Relaxed structures: Ba2PtAl

In Ba2PtAl, every Pt atom was replaced by Ni, Ag or Ir. Each began in the structure of Ba2PtAl, and the atoms and the lattice relaxed within its symmetry.

Ba2PtAl (R3m), relaxed in PBEsol (our DFT code):
{"group": "R3m", "cell": {"a": 4.424, "c": 25.879}, "sites": [["Al", "3a", 0, 0, 0.7516], ["Ba", "3a", 0, 0, 0.0008], ["Ba", "3a", 0, 0, 0.169], ["Pt", "3a", 0, 0, 0.4183]]}

Ba2PtAl (R3m), relaxed in HISS (our DFT code):
{"group": "R3m", "cell": {"a": 4.473, "c": 27.038}, "sites": [["Al", "3a", 0, 0, 0.7516], ["Ba", "3a", 0, 0, 0.0026], ["Ba", "3a", 0, 0, 0.1673], ["Pt", "3a", 0, 0, 0.4183]]}

Ba2PtAl (R3m), relaxed in HSE06 (our DFT code):
{"group": "R3m", "cell": {"a": 4.469, "c": 27.009}, "sites": [["Al", "3a", 0, 0, 0.2484], ["Ba", "3a", 0, 0, 0.8327], ["Ba", "3a", 0, 0, 0.9975], ["Pt", "3a", 0, 0, 0.5817]]}

Ba2PtAl (R3m), relaxed in rev-vdW-DF2 (CP2K):
{"group": "R3m", "cell": {"a": 4.453, "c": 26.259}, "sites": [["Al", "3a", 0, 0, 0.7516], ["Ba", "3a", 0, 0, 0.1714], ["Ba", "3a", 0, 0, 0.9984], ["Pt", "3a", 0, 0, 0.4183]]}

Ba2NiAl (R3m), relaxed in HISS (our DFT code):
{"group": "R3m", "cell": {"a": 4.409, "c": 26.812}, "sites": [["Al", "3a", 0, 0, 0.2484], ["Ba", "3a", 0, 0, 0.8326], ["Ba", "3a", 0, 0, 0.9976], ["Ni", "3a", 0, 0, 0.5817]]}

Ba2NiAl (R3m), relaxed in HSE06 (our DFT code):
{"group": "R3m", "cell": {"a": 4.403, "c": 26.814}, "sites": [["Al", "3a", 0, 0, 0.7516], ["Ba", "3a", 0, 0, 0.0024], ["Ba", "3a", 0, 0, 0.1674], ["Ni", "3a", 0, 0, 0.4183]]}

Ba2AgAl (R3m), relaxed in HISS (our DFT code):
{"group": "R3m", "cell": {"a": 4.857, "c": 25.745}, "sites": [["Ag", "3a", 0, 0, 0.4183], ["Al", "3a", 0, 0, 0.7515], ["Ba", "3a", 0, 0, 0.0039], ["Ba", "3a", 0, 0, 0.166]]}

Ba2AgAl (R3m), relaxed in HSE06 (our DFT code):
{"group": "R3m", "cell": {"a": 4.839, "c": 25.734}, "sites": [["Ag", "3a", 0, 0, 0.5817], ["Al", "3a", 0, 0, 0.2485], ["Ba", "3a", 0, 0, 0.8336], ["Ba", "3a", 0, 0, 0.9964]]}

Ba2IrAl (R3m), relaxed in HISS (our DFT code):
{"group": "R3m", "cell": {"a": 4.36, "c": 27.148}, "sites": [["Al", "3a", 0, 0, 0.7517], ["Ba", "3a", 0, 0, 0.0019], ["Ba", "3a", 0, 0, 0.1681], ["Ir", "3a", 0, 0, 0.418]]}

Ba2IrAl (R3m), relaxed in HSE06 (our DFT code):
{"group": "R3m", "cell": {"a": 4.374, "c": 27.023}, "sites": [["Al", "3a", 0, 0, 0.7517], ["Ba", "3a", 0, 0, 0.0022], ["Ba", "3a", 0, 0, 0.1678], ["Ir", "3a", 0, 0, 0.418]]}

Ba2IrAl (R3m), relaxed in rev-vdW-DF2 (CP2K):
{"group": "R3m", "cell": {"a": 4.371, "c": 26.253}, "sites": [["Al", "3a", 0, 0, 0.7517], ["Ba", "3a", 0, 0, 0.1716], ["Ba", "3a", 0, 0, 0.9984], ["Ir", "3a", 0, 0, 0.418]]}

Ba2NiAl (R3m), held on the lattice of Ba2PtAl, relaxed in r2SCAN (our DFT code):
{"group": "R3m", "cell": {"a": 4.436, "c": 27.209}, "sites": [["Al", "3a", 0, 0, 0.7516], ["Ba", "3a", 0, 0, 0.0034], ["Ba", "3a", 0, 0, 0.1664], ["Ni", "3a", 0, 0, 0.4183]]}

Ba2NiAl (R3m), held on the lattice of Ba2PtAl, relaxed in PBEsol (our DFT code):
{"group": "R3m", "cell": {"a": 4.424, "c": 25.877}, "sites": [["Al", "3a", 0, 0, 0.7516], ["Ba", "3a", 0, 0, 0.003], ["Ba", "3a", 0, 0, 0.1668], ["Ni", "3a", 0, 0, 0.4182]]}

Ba2NiAl (R3m), held on the lattice of Ba2PtAl, relaxed in HISS (our DFT code):
{"group": "R3m", "cell": {"a": 4.474, "c": 27.034}, "sites": [["Al", "3a", 0, 0, 0.2484], ["Ba", "3a", 0, 0, 0.8342], ["Ba", "3a", 0, 0, 0.9959], ["Ni", "3a", 0, 0, 0.5817]]}

Ba2NiAl (R3m), held on the lattice of Ba2PtAl, relaxed in HSE06 (our DFT code):
{"group": "R3m", "cell": {"a": 4.47, "c": 27.007}, "sites": [["Al", "3a", 0, 0, 0.7516], ["Ba", "3a", 0, 0, 0.004], ["Ba", "3a", 0, 0, 0.1658], ["Ni", "3a", 0, 0, 0.4183]]}
